Relaxed structures: CoNi3Si8

One point defect at a time was put into CoNi3Si8: Si vacancy; Ni-on-Si antisite. The perfect cell has 24 atoms. Its lattice was held, and the atoms relaxed.

CoNi3Si8 (Fmmm), relaxed in PBE (VASP):
{"group": "Fmmm", "cell": {"a": 7.637, "b": 7.637, "c": 10.843}, "sites": [["Co", "4a", 0, 0, 0], ["Ni", "4b", 0, 0, 0.5], ["Ni", "8f", 0.25, 0.25, 0.25], ["Si", "16m", 0, 0.2486, 0.1241], ["Si", "16n", 0.2487, 0, 0.1238]]}

A neutral Si vacancy in CoNi3Si8 (Fmmm), 24-atom cell, relaxed in PBE (VASP):
23
Lattice="2.7002 2.7002 -5.4215 2.7002 2.7002 5.4215 5.4003 -5.4003 0" pbc="T T T"
Si 6.751 -1.35 -4.082
Si 4.033 1.368 -4.063
Ni 2.704 0.004 -2.707
Ni 5.397 2.697 -2.707
Si 6.754 -1.354 -1.347
Si 4.067 -1.305 -1.336
Si 1.362 1.344 -1.341
Si 6.705 1.333 -1.336
Si 4.057 4.038 -1.341
Co 5.438 -0.037 0.045
Ni 2.707 2.693 0.018
Si 4.035 -1.342 1.345
Si 6.75 -1.349 1.349
Si 1.347 1.323 1.341
Si 4.071 1.329 1.324
Si 6.742 1.365 1.345
Si 4.077 4.053 1.341
Ni 5.403 -2.694 2.695
Ni 8.094 -0.003 2.695
Si 6.748 -1.348 4.061
Si 4.031 1.37 4.074
Co 8.074 -2.674 5.413
Ni 5.402 -0.002 5.402

A neutral Ni-on-Si antisite in CoNi3Si8 (Fmmm), 24-atom cell, relaxed in PBE (VASP):
24
Lattice="2.7002 2.7002 -5.4215 2.7002 2.7002 5.4215 5.4003 -5.4003 0" pbc="T T T"
Ni 5.386 0.014 -5.415
Co 2.701 2.699 -5.404
Si 6.753 -1.353 -4.074
Si 4.034 1.367 -3.965
Ni 5.414 -2.684 -2.669
Ni 8.085 -0.013 -2.669
Ni 4.046 1.354 -1.375
Si 6.748 -1.347 -1.336
Si 4.045 -1.221 -1.345
Si 1.449 1.327 -1.344
Si 6.622 1.355 -1.345
Si 4.073 3.952 -1.344
Ni 8.033 -2.632 0.055
Co 5.491 -0.091 0.06
Si 4.069 1.332 1.135
Si 6.723 -4.041 1.343
Si 4.084 -1.363 1.34
Si 9.442 -1.323 1.343
Si 6.763 1.317 1.34
Si 6.75 -1.35 1.42
Ni 2.789 0.086 2.604
Ni 5.315 2.612 2.604
Si 6.758 -1.358 4.095
Si 4.037 1.364 4.1
